Relaxed structures: MgZn2O3

One point defect at a time was put into strained MgZn2O3: O vacancy (next to 4 Zn); Mg-on-Zn antisite. The perfect cell has 30 atoms. Its lattice was held, and the atoms relaxed.

MgZn2O3 (I-4m2), under -2.4% of biaxial strain in the (001) plane, relaxed in PBEsol:
{"group": "I-4m2", "cell": {"a": 3.16, "c": 13.996}, "sites": [["Mg", "2a", 0, 0, 0], ["O", "2c", 0, 0.5, 0.25], ["O", "4f", 0, 0.5, 0.5826], ["Zn", "4e", 0, 0, 0.3335]]}

A neutral O vacancy (next to 4 Zn) in MgZn2O3 (I-4m2), under -2.4% of biaxial strain in the (001) plane, 30-atom cell, relaxed in PBEsol:
{"group": "I-4", "cell": {"a": 7.066, "c": 13.996}, "sites": [["Mg", "2a", 0, 0, 0], ["Mg", "8g", 0.1026, 0.3001, 0.4987], ["O", "4f", 0, 0.5, 0.0846], ["O", "8g", 0.0942, 0.7965, 0.9152], ["O", "8g", 0.098, 0.7953, 0.5845], ["O", "8g", 0.1115, 0.8024, 0.2494], ["Zn", "4e", 0, 0, 0.3326], ["Zn", "8g", 0.0886, 0.3256, 0.825], ["Zn", "8g", 0.0954, 0.2943, 0.1675]]}

A neutral Mg-on-Zn antisite in MgZn2O3 (I-4m2), under -2.4% of biaxial strain in the (001) plane, 30-atom cell, relaxed in PBEsol:
30
Lattice="-3.1601 -6.3201 0 6.3201 -3.1601 0 -1.58 4.7401 6.9982" pbc="T T T"
O -1.58 -6.32 1.156
O 1.579 -6.337 1.162
O -1.582 -3.162 1.154
O 1.582 -3.158 1.154
O 4.741 -3.143 1.162
Zn -1.575 -4.741 2.336
Zn 1.583 -4.743 2.318
Zn -1.583 -1.577 2.318
Zn 1.575 -1.579 2.336
Mg 4.74 -1.58 2.355
O 0.007 -4.741 3.497
O 3.16 -4.74 3.496
O -0.007 -1.579 3.497
O 3.155 -1.581 3.502
O 0.005 1.581 3.502
Zn -3.15 -3.16 4.669
Zn 0 -3.16 4.665
Zn 3.15 -3.16 4.669
Zn 0.004 0.003 4.668
Zn 3.156 -0.003 4.668
O -1.576 -3.157 5.844
O 1.576 -3.163 5.844
O -1.582 0.002 5.837
O 1.58 0 5.843
O -1.578 3.158 5.837
Mg -1.577 -1.573 6.996
Mg 1.574 -1.579 6.997
Mg -1.58 1.58 6.996
Mg 1.586 1.579 6.997
Mg -1.583 4.733 6.996
